Computed properties of Li2SiS3 (Cc)

Li2SiS3 was built from Cu2SiS3 (Cc) by replacing Cu by Li.

r2SCAN: meta-GGA DFT (our DFT code), gave the structure
G0W0@r2SCAN: many-body GW (VASP), at the r2SCAN geometry
PBEsol: plane-wave DFT (our DFT code), relaxed for itself

Computing times, on virtual CPUs of a shared AMD EPYC server
Method | k-points | One run
r2SCAN (our DFT code) | 5×5×4 | 87 s on 1 CPU
PBEsol (our DFT code) | 5×5×4 | 55 s on 1 CPU
HSE06 (our DFT code) | 3×3×3 | 67 s on 1 CPU
HSEsol+SOC (our DFT code) | 3×3×3 | 2.5 min on 6 CPUs
G0W0@r2SCAN (VASP) | 3×3×2 | not given
evGW0@r2SCAN (VASP) | 2×2×2 | not given
One run is the wall time to compute the 12-atom cell from scratch, at fixed geometry with those k-points, plus any analysis of its bands, orbitals and charges, which differs between methods. Semilocal runs correct the energies, forces and stresses of HSE06 (our DFT code) and HSEsol+SOC (our DFT code) for a coarse k-mesh, and a single run's time leaves them out.

The G0W0@r2SCAN k-mesh misses a band edge, which was reached by a step of 0.20 eV along the r2SCAN bands. The formation energy's elemental references include the S8 molecule.

The crystal is monoclinic, Cc (No. 9), with a = 6.485 Å, b = 11.893 Å, c = 6.231 Å, β = 103.6°. Its sites are Si 4a (0.472, 0.0816, 0.476); S 4a (0.143, 0.0811, 0.398), 4a (0.113, 0.7256, 0.386), 4a (0.100, 0.4333, 0.337); Li 4a (0.007, 0.0931, 0.003), 4a (0.491, 0.2490, 0.998). Li has 4 S at 2.38 to 2.61 Å; Si has 4 S at 2.07 to 2.22 Å.

Band gap (eV): r2SCAN gives 3.70, G0W0@r2SCAN gives 5.11, PBEsol gives 3.10
Formation energy (eV/atom): r2SCAN gives −1.226, PBEsol gives −1.085
Volume per atom (Å³): r2SCAN gives 19.46, PBEsol gives 19.12
Mean static permittivity: r2SCAN gives 6.7, PBEsol gives 7.1
Bulk modulus (GPa): PBEsol gives 37
Harmonic-mean electron mass (m_e): r2SCAN gives 0.480, PBEsol gives 0.479

In r2SCAN the gap is direct; the valence edge is mainly S p. The self-consistent evGW0@r2SCAN in the program VASP gives a band gap of 5.22 eV.

At 0 K, r2SCAN finds no imaginary vibration at the zone centre.